Computed properties of Cu4S3Se (P3m1)

This crystal was derived from Zn4S3Se (P3m1; itself made from ZnS by substitution) by replacing Zn by Cu.

How was it computed?
We optimised the atoms and lattice with plane-wave PBE in VASP, keeping the symmetry. For comparison we relaxed it with the machine-learned potential PET-OMAD-S.

Computing times, on virtual CPUs of a shared server
Method | k-points | One run
PBE (VASP) | 10×10×3 | not given
MS2 (GPAW) | 10×10×3 | 3.4 min on 4 CPUs
PET-OMAD-S | n/a | 2.1 s on 1 CPU
One run is the wall time to compute the 8-atom cell from scratch, at fixed geometry with those k-points, plus any analysis of its bands, orbitals and charges, which differs between methods.

The density of states is a broadened average over interpolated bands, and can be 20% or more from the value at the Fermi level itself. The formation energy's elemental references include the S8 molecule.

Where are the atoms?
data_Cu4S3Se
_symmetry_space_group_name_H-M 'P3m1'
_symmetry_Int_Tables_number 156
_cell_length_a 3.691
_cell_length_b 3.691
_cell_length_c 12.534
_cell_angle_alpha 90
_cell_angle_beta 90
_cell_angle_gamma 120
loop_
_atom_site_label
_atom_site_fract_x
_atom_site_fract_y
_atom_site_fract_z
S1 0.6667 0.3333 0.0629
S2 0 0 0.3073
S3 0 0 0.8197
Cu1 0.6667 0.3333 0.2444
Cu2 0.3333 0.6667 0.7617
Cu3 0 0 0.4841
Cu4 0 0 0.0006
Se1 0.3333 0.6667 0.5694

What is known of its stability?
At 0 K, PET-OMAD-S finds no imaginary vibration in a supercell of 32 atoms.

What does the calculation predict?
Property | Method and value
Formation energy (eV/atom) | PBE gives −0.161, PET-OMAD-S gives −0.188
Volume per atom (Å³) | PBE gives 18.49, PET-OMAD-S gives 17.50
Bulk modulus (GPa) | PET-OMAD-S gives 88
Density of states at E_F (states/eV per atom) | PBE gives 0.85

It has no band gap in PBE, and the states at the Fermi level are mainly Cu d and S p.